Relaxed structures: KF

The outermost plane of K on both faces of a (001) film of KF was replaced by Rb or Ag. The film has 10 atoms in its cell. They relaxed, at the in-plane lattice that an earlier step gave it.

A (001) film of KF, about 14 Å thick, relaxed in PBE (GPAW):
10
Lattice="3.8278 0 0 0 3.8278 0 0 0 23.8426" pbc="T T F"
F 0 0 6.53
K 1.914 1.914 6.506
K 0 0 9.208
F 1.914 1.914 9.196
F 0 0 11.921
K 1.914 1.914 11.921
K 0 0 14.635
F 1.914 1.914 14.647
F 0 0 17.313
K 1.914 1.914 17.336

A (001) film of KF, about 14 Å thick, with Rb for the outermost K, relaxed in PBE (GPAW):
10
Lattice="3.8278 0 0 0 3.8278 0 0 0 23.8303" pbc="T T F"
Rb 1.914 1.914 6.349
F 0 0 6.469
K 0 0 9.202
F 1.914 1.914 9.202
F 0 0 11.915
K 1.914 1.914 11.915
K 0 0 14.628
F 1.914 1.914 14.629
F 0 0 17.361
Rb 1.914 1.914 17.481

A (001) film of KF, about 14 Å thick, with Ag for the outermost K, relaxed in PBE (GPAW):
10
Lattice="3.8278 0 0 0 3.8278 0 0 0 23.8303" pbc="T T F"
F 0 0 6.629
Ag 1.914 1.914 6.706
K 0 0 9.18
F 1.914 1.914 9.172
F 0 0 11.915
K 1.914 1.914 11.915
K 0 0 14.65
F 1.914 1.914 14.658
Ag 1.914 1.914 17.124
F 0 0 17.201
